Relaxed structures: Pb4SSe2Te

Biaxial strain was applied to Pb4SSe2Te in the (001) plane. Positive strain is tensile. Indices refer to the conventional cell of the ordered crystal (C2/m). The atoms and the rest of the lattice relaxed, so that the only stress is the imposed one.

Pb4SSe2Te (C2/m), -1.5% biaxial strain in the (001) plane, relaxed in r2SCAN (VASP):
{"group": "C2/m", "cell": {"a": 14.377, "b": 4.33, "c": 7.702, "beta": 100.58}, "sites": [["Pb", "4i", 0.122, 0, 0.8905], ["Pb", "4i", 0.1313, 0.5, 0.3597], ["S", "2b", 0, 0.5, 0], ["Se", "4i", 0.2412, 0.5, 0.7489], ["Te", "2c", 0, 0, 0.5]]}

Pb4SSe2Te (C2/m), -1.5% biaxial strain in the (001) plane, relaxed in PBEsol (VASP):
{"group": "C2/m", "cell": {"a": 14.193, "b": 4.275, "c": 7.606, "beta": 100.67}, "sites": [["Pb", "4i", 0.122, 0, 0.8917], ["Pb", "4i", 0.1312, 0.5, 0.3588], ["S", "2b", 0, 0.5, 0], ["Se", "4i", 0.24, 0.5, 0.7479], ["Te", "2c", 0, 0, 0.5]]}

Pb4SSe2Te (C2/m), -0.75% biaxial strain in the (001) plane, relaxed in r2SCAN (VASP):
{"group": "C2/m", "cell": {"a": 14.487, "b": 4.363, "c": 7.648, "beta": 100.2}, "sites": [["Pb", "4i", 0.1219, 0, 0.8906], ["Pb", "4i", 0.1314, 0.5, 0.3603], ["S", "2b", 0, 0.5, 0], ["Se", "4i", 0.241, 0.5, 0.7487], ["Te", "2c", 0, 0, 0.5]]}

Pb4SSe2Te (C2/m), -0.75% biaxial strain in the (001) plane, relaxed in PBEsol (VASP):
{"group": "C2/m", "cell": {"a": 14.3, "b": 4.307, "c": 7.549, "beta": 100.25}, "sites": [["Pb", "4i", 0.1219, 0, 0.8918], ["Pb", "4i", 0.1314, 0.5, 0.3592], ["S", "2b", 0, 0.5, 0], ["Se", "4i", 0.2399, 0.5, 0.7478], ["Te", "2c", 0, 0, 0.5]]}

Pb4SSe2Te (C2/m), +0.75% biaxial strain in the (001) plane, relaxed in r2SCAN (VASP):
{"group": "C2/m", "cell": {"a": 14.705, "b": 4.429, "c": 7.543, "beta": 99.5}, "sites": [["Pb", "4i", 0.1214, 0, 0.8908], ["Pb", "4i", 0.1318, 0.5, 0.3615], ["S", "2b", 0, 0.5, 0], ["Se", "4i", 0.2406, 0.5, 0.7483], ["Te", "2c", 0, 0, 0.5]]}

Pb4SSe2Te (C2/m), +0.75% biaxial strain in the (001) plane, relaxed in PBEsol (VASP):
{"group": "C2/m", "cell": {"a": 14.516, "b": 4.372, "c": 7.439, "beta": 99.45}, "sites": [["Pb", "4i", 0.1216, 0, 0.892], ["Pb", "4i", 0.1316, 0.5, 0.3598], ["S", "2b", 0, 0.5, 0], ["Se", "4i", 0.2396, 0.5, 0.7477], ["Te", "2c", 0, 0, 0.5]]}

Pb4SSe2Te (C2/m), +1.5% biaxial strain in the (001) plane, relaxed in r2SCAN (VASP):
{"group": "C2/m", "cell": {"a": 14.815, "b": 4.462, "c": 7.493, "beta": 99.18}, "sites": [["Pb", "4i", 0.1212, 0, 0.8909], ["Pb", "4i", 0.132, 0.5, 0.362], ["S", "2b", 0, 0.5, 0], ["Se", "4i", 0.2404, 0.5, 0.7481], ["Te", "2c", 0, 0, 0.5]]}

Pb4SSe2Te (C2/m), +1.5% biaxial strain in the (001) plane, relaxed in PBEsol (VASP):
{"group": "C2/m", "cell": {"a": 14.625, "b": 4.405, "c": 7.385, "beta": 99.07}, "sites": [["Pb", "4i", 0.1214, 0, 0.8922], ["Pb", "4i", 0.1318, 0.5, 0.3601], ["S", "2b", 0, 0.5, 0], ["Se", "4i", 0.2394, 0.5, 0.7478], ["Te", "2c", 0, 0, 0.5]]}

Pb4SSe2Te (C2/m), +1.5% biaxial strain in the (001) plane, other dimensions held, relaxed in r2SCAN (VASP):
{"group": "C2/m", "cell": {"a": 14.815, "b": 4.462, "c": 7.597, "beta": 99.98}, "sites": [["Pb", "4i", 0.1217, 0, 0.8907], ["Pb", "4i", 0.1316, 0.5, 0.3616], ["S", "2b", 0, 0.5, 0], ["Se", "4i", 0.2412, 0.5, 0.7485], ["Te", "2c", 0, 0, 0.5]]}

Pb4SSe2Te (C2/m), +1.5% biaxial strain in the (001) plane, other dimensions held, relaxed in PBEsol (VASP):
{"group": "C2/m", "cell": {"a": 14.624, "b": 4.405, "c": 7.497, "beta": 99.99}, "sites": [["Pb", "4i", 0.1217, 0, 0.8917], ["Pb", "4i", 0.1314, 0.5, 0.3602], ["S", "2b", 0, 0.5, 0], ["Se", "4i", 0.2402, 0.5, 0.748], ["Te", "2c", 0, 0, 0.5]]}
